Relaxed structures from a DFT study of Sb on Si's site in Si2ON2 (Cmc21)

They can include metastable forms and reference structures, such as a clean host or a free molecule. Learned potentials proposed many of the starting structures, and made any amorphous part.

A periodic cell (N32O16SbSi31, charge -2, atomic moments summing to 0.5 μB), relaxed in r2SCAN:
80
Lattice="8.8846 -5.5009 0 -8.8846 -5.5009 0 0 -5.5009 -9.712" pbc="T T T"
Si -1.552 -10.255 -9.688
Si -2.81 -7.478 -9.686
O 4.516 -12.586 -9.536
O -4.541 -12.344 -9.547
Si 7.196 -10.135 -9.528
O 0.026 -9.921 -9.446
N 5.869 -9.021 -9.139
N 2.64 -14.401 -8.96
N -1.943 -11.782 -8.959
N -7.12 -11.67 -8.996
N 2.053 -11.65 -8.996
N 2.533 -8.877 -9.003
N 6.927 -11.747 -8.895
N -2.481 -9.01 -8.938
O -0.952 -14.946 -8.163
Si 6.178 -9.134 -7.381
Si -1.484 -11.901 -7.3
Si 1.688 -11.804 -7.326
Si -2.829 -9.16 -7.257
Si -5.954 -9.091 -7.317
Si 2.962 -9.006 -7.328
Si 1.523 -6.287 -7.334
Si -1.601 -6.35 -7.223
O 0.112 -12.109 -7.099
O -4.399 -9.471 -6.98
O 4.509 -9.216 -6.982
O -0.025 -6.593 -6.918
N 2.594 -13.058 -6.567
N -6.929 -10.292 -6.559
N 2.044 -10.287 -6.584
N 2.482 -7.516 -6.577
N -2.321 -13.155 -6.514
N -1.899 -10.403 -6.521
N -2.435 -7.68 -6.489
N -2.242 -5.003 -6.379
Si -1.511 -10.223 -4.851
Si 1.657 -10.154 -4.915
Si 6.08 -7.464 -4.879
Si -5.973 -7.447 -4.897
Si 2.918 -7.38 -4.929
Si 1.55 -4.671 -4.903
Si -2.82 -7.491 -4.829
Si -1.634 -4.743 -4.838
O 0.069 -9.869 -4.664
O 4.505 -7.066 -4.704
O -0.039 -4.399 -4.69
O -4.399 -7.192 -4.584
N 1.998 -11.689 -4.196
N 2.585 -8.898 -4.18
N -1.91 -11.714 -4.074
N -2.423 -8.991 -4.067
N 6.421 -8.951 -4.065
N -6.431 -8.925 -4.128
N 1.977 -6.166 -4.125
N -1.924 -6.246 -4.05
Si 2.937 -9.06 -2.5
Si -7.268 -6.314 -2.522
Si 2.865 -3.564 -2.459
Si -2.855 -9.126 -2.397
Si -1.554 -6.384 -2.395
Si 1.606 -6.326 -2.45
Si 7.348 -6.328 -2.389
Si -2.806 -3.595 -2.403
O 0.048 -12.149 -2.256
O -4.45 -9.432 -2.274
O 4.498 -9.382 -2.186
O 0.035 -6.683 -2.184
N 1.983 -10.303 -1.889
N -6.382 -7.554 -1.725
N -2.527 -7.589 -1.672
N 2.573 -7.548 -1.721
N -1.915 -4.865 -1.651
N 1.937 -4.801 -1.7
N -1.949 -10.349 -1.599
N 6.49 -7.615 -1.634
Sb 0.924 -9.776 -0.206
Si -3.033 -7.438 -0.019
Si 2.948 -7.423 -0.029
Si 1.623 -4.646 -0.012
Si 2.781 -1.802 -0.03

A periodic cell (N32O16SbSi31, charge -2, atomic moments summing to 0.5 μB), relaxed in r2SCAN:
80
Lattice="8.8846 -5.5009 0 -8.8846 -5.5009 0 0 -5.5009 -9.712" pbc="T T T"
Si -2.985 -12.942 -9.708
Si -1.565 -10.228 -9.699
Si -2.824 -7.458 -9.707
O 4.502 -12.563 -9.581
O -4.53 -12.472 -9.539
Si 7.31 -10.174 -9.524
O 0.014 -9.919 -9.459
N 2.652 -14.42 -8.996
N -7.124 -11.693 -9.037
N -1.971 -11.738 -8.954
N 2.005 -11.689 -9.024
N 6.11 -8.98 -8.986
N 2.506 -8.918 -9.032
N 6.913 -11.745 -8.902
N -2.49 -8.984 -8.948
O -0.449 -15.218 -8.366
Si 1.623 -11.844 -7.353
Si -5.962 -9.1 -7.355
Si 1.503 -6.274 -7.385
Si -1.534 -11.88 -7.297
Si -2.837 -9.119 -7.266
Si 5.948 -9.092 -7.275
Si 2.823 -9.03 -7.349
Si -1.583 -6.32 -7.249
O 0.048 -12.174 -7.106
O -4.401 -9.445 -6.988
O 4.37 -9.312 -6.965
O -0.028 -6.616 -6.905
N 2.566 -13.071 -6.598
N -6.906 -10.311 -6.582
N 1.926 -10.311 -6.613
N 2.451 -7.525 -6.61
N -2.435 -13.11 -6.517
N -1.902 -10.366 -6.523
N 6.726 -10.397 -6.456
N -2.457 -7.627 -6.5
Si 2.891 -7.402 -4.962
Si 1.619 -10.179 -4.925
Si -5.994 -7.462 -4.928
Si 6.055 -7.419 -4.853
Si -1.604 -4.703 -4.865
Si 1.572 -4.693 -4.933
Si -1.53 -10.188 -4.847
Si -2.844 -7.461 -4.84
O 4.472 -7.075 -4.699
O -0.013 -4.4 -4.703
O 0.046 -9.849 -4.629
O -4.424 -7.167 -4.611
N 1.954 -11.724 -4.238
N -6.406 -8.953 -4.157
N 2.587 -8.929 -4.227
N 1.962 -6.191 -4.157
N -1.936 -11.674 -4.068
N -2.442 -8.955 -4.067
N 6.46 -8.913 -4.088
N -1.958 -6.199 -4.074
Si 2.979 -9.08 -2.548
Si 1.601 -6.354 -2.485
Si -7.238 -6.318 -2.54
Si 2.857 -3.584 -2.479
Si -2.863 -9.116 -2.392
Si -1.563 -6.373 -2.415
Si 7.361 -6.295 -2.384
Si -2.761 -3.568 -2.424
O 0.06 -12.09 -2.291
O -4.454 -9.421 -2.253
O 4.55 -9.322 -2.24
O 0.023 -6.692 -2.237
N 2.148 -10.366 -1.918
N 2.578 -7.568 -1.766
N -6.405 -7.593 -1.744
N -2.516 -7.586 -1.656
N -1.905 -4.854 -1.665
N 1.93 -4.831 -1.73
N -1.984 -10.342 -1.583
N 6.53 -7.602 -1.639
Sb 0.912 -9.708 -0.3
Si 2.937 -7.443 -0.065
Si 2.763 -1.831 -0.051
Si 1.6 -4.682 -0.046

A periodic cell (N32O16SbSi31, charge -4, atomic moments summing to 0.5 μB), relaxed in r2SCAN:
80
Lattice="8.8846 -5.5009 0 -8.8846 -5.5009 0 0 -5.5009 -9.712" pbc="T T T"
O 4.608 -12.309 -9.682
Si -1.586 -10.271 -9.697
O -4.5 -12.456 -9.587
Si 7.275 -10.228 -9.641
O 0.003 -9.946 -9.461
N 6.044 -9.042 -9.123
N -1.941 -11.807 -8.975
N 2.079 -11.651 -8.99
N -2.538 -9.034 -8.965
N 2.541 -8.92 -9.011
N -5.771 -8.829 -8.952
N -1.841 -6.341 -8.986
N 1.8 -6.241 -8.979
O 7.829 -9.881 -7.883
Si 6.179 -9.235 -7.365
Si 1.569 -6.246 -7.364
Si -1.482 -11.931 -7.319
Si 1.702 -11.81 -7.327
Si -5.825 -9.053 -7.335
Si -2.783 -9.117 -7.252
Si 2.937 -8.997 -7.332
Si -1.482 -6.147 -7.305
O 0.118 -12.138 -7.129
O 4.497 -9.2 -7.06
O -4.314 -9.436 -6.783
O 0.04 -6.544 -6.838
N -1.867 -10.422 -6.565
N -6.848 -10.252 -6.578
N 2.03 -10.283 -6.567
N 2.487 -7.517 -6.562
N -2.299 -13.216 -6.541
N 2.594 -13.036 -6.54
N -2.325 -7.641 -6.548
N -2.468 -5.103 -6.271
Si -1.526 -10.25 -4.885
Si 1.648 -10.137 -4.893
Si -2.8 -7.485 -4.913
Si 6.08 -7.522 -4.914
Si -5.98 -7.404 -4.873
Si 2.909 -7.374 -4.927
Si 1.55 -4.64 -4.949
Si -1.669 -4.795 -4.839
O -0.065 -4.415 -4.775
O 0.049 -9.888 -4.668
O 4.511 -7.108 -4.725
O -4.386 -7.193 -4.612
N 2.542 -8.866 -4.152
N -1.905 -11.768 -4.148
N 2.023 -11.634 -4.123
N -2.455 -9.015 -4.129
N 6.398 -8.996 -4.066
N -6.5 -8.873 -4.122
N 2.006 -6.12 -4.136
N -1.899 -6.295 -4.04
Si -2.896 -9.164 -2.46
Si 2.86 -9.038 -2.45
Si 1.648 -6.288 -2.457
Si 2.803 -3.493 -2.46
Si -1.533 -6.428 -2.4
Si 7.277 -6.391 -2.449
Si -7.342 -6.224 -2.437
Si -2.872 -3.669 -2.418
O -0.016 -12.163 -2.28
O -4.508 -9.335 -2.311
O 4.426 -9.477 -2.222
O 0.071 -6.641 -2.216
N 1.754 -10.159 -1.844
N -2.135 -10.47 -1.701
N -2.483 -7.655 -1.698
N 6.466 -7.705 -1.683
N -6.424 -7.494 -1.708
N 2.646 -7.478 -1.729
N -1.956 -4.921 -1.656
N 1.919 -4.761 -1.698
Sb 0.659 -9.281 -0.194
Si -2.981 -7.497 -0.045
Si 3.08 -7.382 -0.015
Si 1.614 -4.662 -0.006
Si -2.806 -1.982 -0.018
Si 2.78 -1.815 -0.006

A periodic cell (N32O16SbSi31, charge +1), relaxed in HSE06:
80
Lattice="8.8846 -5.5009 0 -8.8846 -5.5009 0 0 -5.5009 -9.712" pbc="T T T"
Si -1.567 -10.179 -9.701
Si 7.15 -10.128 -9.689
Si -2.822 -7.418 -9.707
O -4.507 -12.504 -9.512
O 4.502 -12.508 -9.516
O 0.009 -9.87 -9.454
O -0.216 -15.059 -9.365
N 1.954 -11.706 -8.967
N 2.539 -8.993 -8.97
N 2.678 -14.363 -8.909
N -1.974 -11.68 -8.946
N 6.971 -11.665 -8.945
N -2.483 -8.924 -8.943
N 6.202 -8.918 -8.948
N 1.838 -6.347 -8.93
Si 1.57 -11.859 -7.294
Si -1.564 -11.835 -7.281
Si -2.823 -9.077 -7.262
Si 2.863 -9.114 -7.282
Si -1.584 -6.304 -7.26
Si -5.932 -9.081 -7.218
Si 5.964 -9.06 -7.25
Si 1.548 -6.376 -7.229
O 0.004 -12.209 -7.072
O -4.384 -9.436 -6.965
O -0.02 -6.629 -6.962
O 4.415 -9.419 -6.948
N -6.92 -10.335 -6.562
N 1.915 -10.342 -6.55
N -2.51 -13.053 -6.519
N 2.527 -13.077 -6.531
N -1.882 -10.312 -6.523
N 6.922 -10.295 -6.527
N -2.5 -7.555 -6.522
N 2.498 -7.598 -6.536
Si 1.575 -10.185 -4.876
Si -5.996 -7.444 -4.865
Si 2.899 -7.427 -4.877
Si -1.571 -4.66 -4.857
Si 1.571 -4.691 -4.874
Si -1.544 -10.159 -4.844
Si -2.865 -7.412 -4.848
Si 6.03 -7.404 -4.843
O 0.024 -9.834 -4.575
O -4.439 -7.107 -4.59
O 4.456 -7.081 -4.601
O 0.008 -4.357 -4.639
N 1.923 -11.722 -4.155
N 2.55 -8.952 -4.156
N -1.93 -11.665 -4.088
N -6.382 -8.957 -4.123
N -2.476 -8.918 -4.096
N 6.417 -8.91 -4.091
N -1.954 -6.163 -4.094
N 1.945 -6.205 -4.12
Si 2.944 -9.061 -2.508
Si -7.324 -6.399 -2.508
Si 2.863 -3.622 -2.453
Si -2.886 -9.063 -2.437
Si 1.557 -6.362 -2.448
Si -1.576 -6.334 -2.424
Si 7.305 -6.308 -2.416
Si -2.822 -3.574 -2.423
O -4.452 -9.407 -2.199
O 4.484 -9.389 -2.18
O -0.007 -6.694 -2.197
O 0.001 -12.092 -2.143
N 1.982 -10.347 -1.86
N -1.987 -10.311 -1.655
N -6.428 -7.616 -1.695
N -2.522 -7.561 -1.664
N 2.489 -7.613 -1.673
N 6.433 -7.575 -1.66
N 1.946 -4.862 -1.685
N -1.922 -4.823 -1.662
Si -2.934 -7.386 0
Si 2.95 -7.357 -0.027
Si 1.571 -4.704 -0.012
Sb -7.373 -4.63 -0.023
Si 2.856 -1.999 -0.029

A periodic cell (N32O16SbSi31, charge -1), relaxed in HSE06:
80
Lattice="8.8846 -5.5009 0 -8.8846 -5.5009 0 0 -5.5009 -9.712" pbc="T T T"
Si -3.02 -12.869 -9.676
O 4.474 -12.597 -9.663
Si -1.56 -10.189 -9.672
Si -2.835 -7.44 -9.699
O -4.571 -12.433 -9.522
Si 7.122 -10.112 -9.485
O 0.026 -9.918 -9.456
N 2.597 -14.423 -8.977
N 1.986 -11.718 -9.006
N 2.523 -8.952 -9.015
N 1.725 -6.243 -9.046
N -2.004 -11.683 -8.921
N 6.797 -11.681 -8.861
N -2.465 -8.934 -8.913
N 6.044 -8.898 -8.915
O -0.424 -15.252 -8.66
Si 1.483 -6.315 -7.367
Si 1.598 -11.872 -7.336
Si -1.556 -11.838 -7.266
Si -5.977 -9.121 -7.334
Si 2.815 -9.063 -7.326
Si -2.844 -9.091 -7.239
Si 5.912 -9.036 -7.205
Si -1.628 -6.292 -7.227
O 0.018 -12.183 -7.101
O -4.409 -9.449 -7.014
O 4.355 -9.331 -6.892
O -0.065 -6.61 -6.948
N 2.543 -13.106 -6.586
N -6.921 -10.348 -6.583
N 1.914 -10.34 -6.605
N 2.43 -7.554 -6.598
N -2.475 -13.049 -6.477
N -1.897 -10.323 -6.484
N 6.786 -10.322 -6.454
N -2.495 -7.587 -6.472
Si 1.625 -10.213 -4.915
Si -6 -7.503 -4.921
Si 2.894 -7.438 -4.945
Si 1.582 -4.735 -4.916
Si -1.511 -10.145 -4.813
Si -2.86 -7.43 -4.807
Si 6.059 -7.365 -4.804
Si -1.582 -4.662 -4.841
O 4.464 -7.072 -4.66
O 0.011 -4.417 -4.671
O 0.069 -9.837 -4.603
O -4.444 -7.178 -4.584
N 1.92 -11.777 -4.248
N -6.368 -9.01 -4.154
N 2.614 -8.976 -4.218
N 6.518 -8.854 -4.063
N 1.94 -6.243 -4.145
N -1.995 -6.148 -4.054
N -1.923 -11.621 -4.011
N -2.41 -8.906 -4.024
Si 3.041 -9.12 -2.55
Si -7.146 -6.36 -2.549
Si 1.559 -6.412 -2.475
Si 2.879 -3.665 -2.475
Si -2.851 -9.079 -2.362
Si -1.595 -6.336 -2.395
Si -2.691 -3.498 -2.399
Si 7.424 -6.23 -2.34
O 0.138 -11.908 -2.199
O -4.424 -9.463 -2.23
O 4.615 -9.105 -2.228
O -0.023 -6.7 -2.219
N 2.47 -10.527 -1.894
N -6.433 -7.691 -1.732
N 2.452 -7.677 -1.73
N 1.955 -4.906 -1.714
N 6.647 -7.556 -1.59
N -2.552 -7.546 -1.62
N -1.906 -4.82 -1.635
N -1.925 -10.27 -1.516
Sb 1.152 -9.937 -0.282
Si 2.908 -7.459 -0.069
Si 2.763 -1.889 -0.057
Si 1.603 -4.712 -0.038

A periodic cell (N32O16SbSi31, charge -2, net moment 1 μB), relaxed in HSE06:
80
Lattice="8.8846 -5.5009 0 -8.8846 -5.5009 0 0 -5.5009 -9.712" pbc="T T T"
Si -1.611 -10.216 -9.708
O 4.477 -12.465 -9.629
Si 7.374 -10.267 -9.586
O -4.491 -12.581 -9.514
O -0.029 -9.896 -9.487
N -2.561 -14.475 -8.978
N -7.065 -11.653 -9.01
N -1.971 -11.73 -8.962
N 1.972 -11.669 -8.997
N -2.561 -8.992 -8.971
N 2.448 -8.892 -9.008
N -1.969 -6.309 -8.974
N -6.105 -8.893 -8.949
O 8.421 -10.235 -8.153
Si -1.378 -6.156 -7.358
Si -1.552 -11.854 -7.299
Si 1.606 -11.825 -7.323
Si -5.895 -9.056 -7.3
Si 5.996 -9.102 -7.285
Si -2.793 -9.035 -7.258
Si 2.844 -9.026 -7.342
Si 1.558 -6.271 -7.33
O 0.031 -12.17 -7.096
O 4.404 -9.347 -7.095
O -4.348 -9.362 -6.888
O 0.074 -6.74 -6.83
N 2.543 -13.045 -6.56
N -6.854 -10.292 -6.555
N 1.935 -10.29 -6.587
N -2.358 -7.546 -6.553
N 2.545 -7.51 -6.595
N -2.464 -13.092 -6.529
N -1.888 -10.336 -6.544
N 6.708 -10.394 -6.422
Si -1.539 -10.178 -4.865
Si 1.609 -10.16 -4.903
Si -5.969 -7.426 -4.902
Si -2.804 -7.429 -4.913
Si 2.9 -7.389 -4.926
Si 6.047 -7.426 -4.862
Si -1.604 -4.701 -4.856
Si 1.58 -4.662 -4.911
O -4.394 -7.14 -4.651
O -0.008 -4.379 -4.705
O 0.037 -9.865 -4.62
O 4.473 -7.084 -4.644
N 1.982 -11.686 -4.191
N 2.544 -8.903 -4.188
N -1.934 -11.68 -4.105
N -6.409 -8.914 -4.128
N -2.45 -8.937 -4.103
N 6.427 -8.923 -4.09
N -1.94 -6.196 -4.071
N 1.973 -6.164 -4.13
Si 2.897 -9.071 -2.504
Si -7.297 -6.318 -2.521
Si 1.587 -6.33 -2.461
Si 2.857 -3.56 -2.458
Si -2.86 -9.117 -2.43
Si -1.573 -6.366 -2.418
Si 7.316 -6.325 -2.419
Si -2.839 -3.594 -2.438
O 0.015 -12.16 -2.285
O -4.456 -9.387 -2.243
O 4.468 -9.38 -2.24
O 0.014 -6.657 -2.205
N 1.97 -10.32 -1.876
N -6.404 -7.555 -1.719
N -2.494 -7.604 -1.667
N 2.507 -7.574 -1.711
N 6.449 -7.619 -1.682
N -1.961 -4.86 -1.669
N 1.931 -4.809 -1.705
N -2.002 -10.364 -1.638
Sb 0.99 -9.837 -0.112
Si -2.921 -7.471 -0.003
Si 2.931 -7.412 -0.028
Si 1.557 -4.664 -0.029
Si -2.88 -1.971 -0.026
Si 2.792 -1.842 -0.034

A periodic cell (N32O16SbSi31, charge -3), relaxed in HSE06:
80
Lattice="8.8846 -5.5009 0 -8.8846 -5.5009 0 0 -5.5009 -9.712" pbc="T T T"
Si -1.636 -10.233 -9.707
Si 7.397 -10.295 -9.639
O -4.504 -12.596 -9.531
O -0.046 -9.935 -9.481
N -1.983 -11.757 -8.969
N 2.02 -11.659 -8.984
N -7.086 -11.626 -9.002
N -2.581 -8.999 -8.971
N 6.306 -9.013 -8.999
N 2.416 -8.873 -8.999
N -1.895 -6.353 -8.996
N -5.688 -8.805 -8.911
O 8.383 -10.225 -8.057
Si -1.347 -6.145 -7.372
Si -1.535 -11.881 -7.312
Si 1.631 -11.827 -7.321
Si 5.993 -9.136 -7.306
Si -5.79 -9.025 -7.299
Si 2.829 -9.009 -7.337
Si 1.563 -6.231 -7.324
Si -2.787 -9.05 -7.249
O 0.051 -12.183 -7.118
O 4.391 -9.329 -7.105
O 0.093 -6.731 -6.795
O -4.296 -9.395 -6.722
N -1.859 -10.359 -6.565
N -6.822 -10.254 -6.562
N 1.929 -10.279 -6.577
N -2.338 -7.561 -6.558
N 2.544 -7.49 -6.59
N -2.444 -13.128 -6.547
N 2.561 -13.031 -6.537
N 6.648 -10.441 -6.417
Si -1.547 -10.205 -4.88
Si 1.601 -10.145 -4.892
Si -2.807 -7.45 -4.925
Si 6.044 -7.464 -4.884
Si -5.975 -7.406 -4.882
Si 2.892 -7.379 -4.919
Si -1.619 -4.733 -4.87
Si 1.58 -4.641 -4.927
O 4.476 -7.106 -4.659
O -0.023 -4.393 -4.742
O 0.023 -9.874 -4.616
O -4.392 -7.143 -4.632
N 1.991 -11.657 -4.166
N 2.513 -8.879 -4.167
N -1.938 -11.717 -4.142
N -2.468 -8.966 -4.12
N 6.408 -8.96 -4.101
N -6.454 -8.883 -4.114
N -1.93 -6.228 -4.072
N 1.987 -6.136 -4.124
Si 2.857 -9.059 -2.468
Si -7.341 -6.276 -2.499
Si -2.893 -9.147 -2.449
Si -1.569 -6.396 -2.418
Si 7.276 -6.359 -2.448
Si 1.603 -6.318 -2.448
Si -2.869 -3.636 -2.448
Si 2.813 -3.524 -2.448
O -0.02 -12.169 -2.316
O 4.434 -9.424 -2.261
O -4.499 -9.336 -2.26
O 0.025 -6.665 -2.208
N 1.863 -10.265 -1.859
N -2.107 -10.431 -1.682
N 6.457 -7.677 -1.701
N -2.484 -7.643 -1.674
N -6.443 -7.52 -1.706
N 2.537 -7.543 -1.696
N -1.985 -4.896 -1.67
N 1.909 -4.788 -1.695
O 4.553 -6.762 -0.059
Sb 0.893 -9.746 -0.04
Si -2.934 -7.505 -0.012
Si 3.048 -7.382 -0.009
Si 1.552 -4.669 -0.013
Si -2.872 -1.961 -0.045
Si 2.761 -1.815 -0.023

A periodic cell (N32O16SbSi31, charge -4, net moment 1 μB), relaxed in HSE06:
80
Lattice="8.8846 -5.5009 0 -8.8846 -5.5009 0 0 -5.5009 -9.712" pbc="T T T"
Sb 0.5 -14.703 -9.662
Si 3.04 -12.881 -9.687
O 4.595 -12.371 -9.667
Si 1.614 -10.156 -9.671
Si 2.828 -7.347 -9.685
O -4.444 -12.535 -9.612
O -0.004 -9.924 -9.5
N 6.035 -9.132 -9.17
N -1.903 -11.838 -9.05
N -2.537 -9.048 -8.989
N 2.559 -8.931 -8.95
N -1.846 -6.32 -8.99
N -6.982 -11.738 -8.937
N 2.072 -11.641 -8.929
N -5.903 -8.826 -8.916
O -0.963 -13.895 -7.775
Si -1.369 -12.244 -7.402
Si 6.257 -9.034 -7.401
Si 1.739 -11.778 -7.251
Si -2.802 -9.235 -7.28
Si -5.869 -9.066 -7.3
Si 3.03 -9.03 -7.277
Si -1.505 -6.399 -7.305
Si 1.635 -6.292 -7.338
O 4.58 -9.356 -7.063
O 0.172 -11.906 -6.948
O 0.059 -6.632 -6.946
O -4.347 -9.474 -6.828
N -1.86 -10.48 -6.635
N -2.407 -7.683 -6.571
N 2.592 -13.055 -6.491
N -2.66 -13.028 -6.512
N 6.866 -10.451 -6.546
N -6.879 -10.278 -6.534
N 2.138 -10.283 -6.484
N 2.568 -7.535 -6.5
Si -1.519 -10.315 -4.986
Si -2.821 -7.538 -4.914
Si 5.959 -7.488 -4.877
Si -1.606 -4.755 -4.913
Si 1.562 -4.649 -4.896
Si 1.64 -10.157 -4.846
Si -5.989 -7.413 -4.826
Si 2.875 -7.398 -4.832
O 0.035 -9.925 -4.679
O -0.035 -4.386 -4.666
O -4.383 -7.202 -4.597
O 4.435 -7.107 -4.461
N -1.906 -11.799 -4.166
N -2.456 -9.063 -4.186
N 2.03 -11.647 -4.063
N 6.334 -9.034 -4.132
N -6.475 -8.891 -4.083
N 2.468 -8.874 -4.069
N -1.916 -6.278 -4.144
N 1.965 -6.13 -4.092
Si -2.901 -9.188 -2.531
Si -1.561 -6.418 -2.471
Si 7.304 -6.449 -2.5
Si -2.92 -3.69 -2.457
Si 2.784 -9.069 -2.366
Si 1.614 -6.295 -2.415
Si -7.337 -6.227 -2.372
Si 2.811 -3.516 -2.421
O -0.01 -12.215 -2.257
O -4.495 -9.381 -2.312
O 4.384 -9.457 -2.199
O 0.029 -6.638 -2.241
N -2.115 -10.502 -1.77
N -2.477 -7.689 -1.776
N 1.7 -10.183 -1.744
N 6.455 -7.723 -1.71
N -6.415 -7.521 -1.667
N 2.569 -7.496 -1.663
N -1.992 -4.935 -1.7
N 1.933 -4.78 -1.653
Si -2.921 -7.536 -0.099
Si 7.166 -4.776 -0.095
Si -1.585 -4.803 -0.013
Si -2.813 -2.012 -0.036

A periodic cell (N32O16SbSi31, charge -5), relaxed in HSE06:
80
Lattice="8.8846 -5.5009 0 -8.8846 -5.5009 0 0 -5.5009 -9.712" pbc="T T T"
Si 3.054 -12.926 -9.71
Si 1.63 -10.203 -9.682
Si 2.829 -7.394 -9.703
O -4.458 -12.523 -9.635
O 0.012 -9.937 -9.511
Sb 0.355 -14.61 -9.133
N 5.988 -9.099 -9.146
N -1.948 -11.783 -9.039
N -2.521 -9 -8.995
N 2.587 -8.988 -8.964
N -1.864 -6.281 -9.01
N 2.071 -11.688 -8.937
N -5.687 -8.85 -8.94
N 1.891 -6.324 -8.945
O -1.063 -13.806 -7.703
Si -1.446 -12.141 -7.375
Si 6.183 -8.994 -7.38
Si 1.627 -6.313 -7.355
Si 1.709 -11.819 -7.267
Si -2.807 -9.179 -7.288
Si -5.847 -9.106 -7.34
Si 2.999 -9.064 -7.277
Si -1.492 -6.341 -7.334
O 0.133 -11.88 -6.969
O 4.55 -9.375 -7.018
O 0.051 -6.629 -6.925
O -4.324 -9.452 -6.777
N -1.858 -10.427 -6.633
N 6.859 -10.405 -6.551
N -2.405 -7.631 -6.586
N 2.543 -13.115 -6.518
N -2.755 -12.955 -6.513
N -6.788 -10.351 -6.519
N 2.128 -10.331 -6.493
N 2.536 -7.581 -6.499
Si -1.514 -10.278 -4.979
Si -5.999 -7.467 -4.862
Si -2.822 -7.503 -4.93
Si 5.938 -7.449 -4.866
Si -1.59 -4.726 -4.925
Si 1.594 -4.701 -4.911
Si 1.65 -10.205 -4.845
Si 2.861 -7.444 -4.835
O 0.047 -9.932 -4.681
O -0.006 -4.396 -4.703
O -4.395 -7.206 -4.639
O 4.41 -7.114 -4.432
N -1.929 -11.752 -4.16
N -2.43 -9.016 -4.184
N 2.005 -11.722 -4.109
N 6.374 -8.99 -4.141
N -6.438 -8.95 -4.097
N 2.491 -8.927 -4.082
N -1.933 -6.239 -4.145
N 1.939 -6.185 -4.095
Si -2.871 -9.166 -2.525
Si -1.568 -6.395 -2.472
Si 7.331 -6.415 -2.494
Si -2.896 -3.653 -2.467
Si 2.789 -9.129 -2.362
Si -7.307 -6.271 -2.394
Si 1.607 -6.35 -2.415
Si 2.837 -3.571 -2.434
O 0.005 -12.252 -2.297
O -4.461 -9.418 -2.325
O 4.42 -9.436 -2.226
O 0.013 -6.644 -2.246
N -2.043 -10.451 -1.76
N 1.785 -10.276 -1.776
N -2.502 -7.65 -1.779
N 6.466 -7.686 -1.72
N -6.41 -7.589 -1.686
N 2.55 -7.548 -1.673
N -1.968 -4.899 -1.708
N 1.955 -4.833 -1.663
Si -2.93 -7.511 -0.095
Si 7.197 -4.696 -0.066
Si -2.833 -1.963 -0.055
O 4.581 -6.798 -0.043
Si -1.583 -4.766 -0.018

A periodic cell (N32O16SbSi31, net moment 1 μB), relaxed in HSE06:
80
Lattice="8.8846 -5.5009 0 -8.8846 -5.5009 0 0 -5.5009 -9.712" pbc="T T T"
Si -2.991 -12.862 -9.692
Si -1.552 -10.179 -9.685
Si -2.836 -7.427 -9.699
O 4.474 -12.58 -9.583
Si 7.114 -10.102 -9.567
O -4.549 -12.441 -9.524
O 0.029 -9.893 -9.457
N 2.613 -14.417 -8.956
N 1.969 -11.721 -8.992
N 2.539 -8.972 -8.997
N 1.78 -6.285 -8.994
O -0.369 -15.133 -8.868
N -1.99 -11.675 -8.932
N 6.861 -11.663 -8.899
N -2.46 -8.923 -8.927
N 6.077 -8.897 -8.929
Si 1.582 -11.872 -7.32
Si -1.56 -11.83 -7.272
Si -5.961 -9.113 -7.294
Si -2.834 -9.08 -7.253
Si 2.835 -9.091 -7.306
Si 1.513 -6.347 -7.306
Si 5.923 -9.037 -7.22
Si -1.616 -6.295 -7.242
O 0.009 -12.194 -7.082
O -4.398 -9.443 -7.013
O -0.05 -6.614 -6.969
O 4.376 -9.375 -6.897
N 2.534 -13.102 -6.569
N -6.916 -10.35 -6.572
N 1.913 -10.347 -6.584
N 2.457 -7.578 -6.572
N -2.496 -13.041 -6.495
N -1.891 -10.311 -6.5
N 6.856 -10.297 -6.496
N -2.501 -7.569 -6.494
Si 1.605 -10.207 -4.901
Si -5.991 -7.487 -4.906
Si 2.897 -7.438 -4.917
Si -1.57 -4.651 -4.853
Si 1.583 -4.721 -4.898
Si -1.523 -10.143 -4.827
Si -2.859 -7.413 -4.825
Si 6.046 -7.372 -4.82
O 0.018 -4.385 -4.657
O 0.054 -9.839 -4.587
O -4.44 -7.143 -4.59
O 4.458 -7.075 -4.63
N 1.923 -11.765 -4.218
N 2.59 -8.972 -4.196
N -6.361 -8.996 -4.143
N -2.429 -8.899 -4.054
N 6.484 -8.867 -4.078
N 1.942 -6.233 -4.135
N -1.975 -6.143 -4.074
N -1.931 -11.627 -4.039
Si 3.004 -9.093 -2.539
Si -7.228 -6.398 -2.543
Si 1.56 -6.394 -2.465
Si 2.888 -3.656 -2.467
Si -2.854 -9.057 -2.393
Si -1.583 -6.323 -2.409
Si 7.373 -6.255 -2.37
Si -2.741 -3.523 -2.414
O 0.078 -12.005 -2.17
O -4.419 -9.447 -2.214
O 4.567 -9.258 -2.215
O -0.015 -6.699 -2.208
N 2.271 -10.466 -1.891
N -6.421 -7.668 -1.721
N 2.464 -7.658 -1.708
N 1.964 -4.894 -1.703
N -1.918 -10.263 -1.574
N -2.541 -7.536 -1.639
N 6.535 -7.547 -1.625
N -1.898 -4.807 -1.649
Sb 1.276 -10.047 -0.173
Si 2.914 -7.431 -0.05
Si 1.597 -4.714 -0.028
Si 2.806 -1.938 -0.045
